Crystal record: La4Te2SeS5 (P1)

La4Te2SeS5 was derived from LaSe2 (P21/c) by replacing 62.5% of the Se by S in an ordered pattern, then replacing 66.7% of the Se by Te in an ordered pattern.

How was it computed?
The geometry is from r2SCAN (VASP, 450 eV cutoff). Single-point runs followed with the hybrid HSE06 (VASP). Values from PBEsol (VASP) follow a separate relaxation.

Computing times, on virtual CPUs of a shared Intel Xeon server
Method | k-points | One run
r2SCAN (VASP) | 4×7×4 | 4.8 min on 16 CPUs
PBEsol (VASP) | 4×7×4 | 5.1 min on 8 CPUs
HSE06 (VASP) | 2×4×2 | 7.7 min on 16 CPUs
One run is the wall time to compute the 12-atom cell from scratch, at fixed geometry with those k-points, plus any analysis of its bands, orbitals and charges, which differs between methods.

Spin-orbit coupling is left out of the properties listed below, though the crystal holds Te. The formation energy's elemental references include the S8 molecule.

Where are the atoms?
The crystal is triclinic (P1). Its primitive cell in extended XYZ format, in Å:
12
Lattice="8.5991 -0.1108 0.0331 -0.0547 4.2657 -0.0083 0.0027 -0.0164 8.5364" pbc="T T T"
S 1.099 3.153 1.031
S 7.38 0.971 7.489
S 1.118 3.262 5.389
S 4.247 1.553 5.239
S 4.365 0.562 1.025
Te 7.511 0.921 3.231
Te 4.148 3.38 7.464
Se 4.286 2.935 3.387
La 2.099 0.832 3.149
La 6.754 3.141 5.489
La 6.601 2.96 1.014
La 1.676 1.162 7.46

What is known of its stability?
At 0 K, the machine-learned potential PET-OMAD-S finds no imaginary vibration in a supercell of 24 atoms. Its r2SCAN energy of mixing from La4Se3S5 and La4Te3S5 in the P1 structure is +16 meV/atom.

What does the calculation predict?
Band gap (eV): r2SCAN gives 0.53, HSE06 gives 0.82, PBEsol gives 0.00
Formation energy (eV/atom): r2SCAN gives −1.959, PBEsol gives −1.737
Volume per atom (Å³): r2SCAN gives 26.09, PBEsol gives 24.71

In r2SCAN the gap is indirect; the valence edge is mainly S p and Te p; the conduction edge is mainly La d.